Relaxed structures: Cu

In pure Cu, one Cu atom in 27 was replaced by Nb or Hf. All runs used one cell of 27 atoms, in which the atoms and the lattice relaxed.

Nb substituting for Cu in Cu (Fm-3m), 1 in 27, relaxed in r2SCAN (VASP):
{"group": "Fm-3m", "cell": {"a": 10.837}, "sites": [["Cu", "24e", 0, 0, 0.3333], ["Cu", "32f", 0.1665, 0.1665, 0.3335], ["Cu", "48h", 0, 0.1692, 0.1692], ["Nb", "4a", 0, 0, 0]]}

Nb substituting for Cu in Cu (Fm-3m), 1 in 27, relaxed in PBEsol (VASP):
{"group": "Fm-3m", "cell": {"a": 10.796}, "sites": [["Cu", "24e", 0, 0, 0.3334], ["Cu", "32f", 0.1665, 0.1665, 0.3335], ["Cu", "48h", 0, 0.1691, 0.1691], ["Nb", "4a", 0, 0, 0]]}

Hf substituting for Cu in Cu (Fm-3m), 1 in 27, relaxed in r2SCAN (VASP):
{"group": "Fm-3m", "cell": {"a": 10.864}, "sites": [["Cu", "24e", 0, 0, 0.333], ["Cu", "32f", 0.1666, 0.1666, 0.3334], ["Cu", "48h", 0, 0.17, 0.17], ["Hf", "4a", 0, 0, 0]]}

Hf substituting for Cu in Cu (Fm-3m), 1 in 27, relaxed in PBEsol (VASP):
{"group": "Fm-3m", "cell": {"a": 10.821}, "sites": [["Cu", "24e", 0, 0, 0.3332], ["Cu", "32f", 0.1666, 0.1666, 0.3335], ["Cu", "48h", 0, 0.1699, 0.1699], ["Hf", "4a", 0, 0, 0]]}
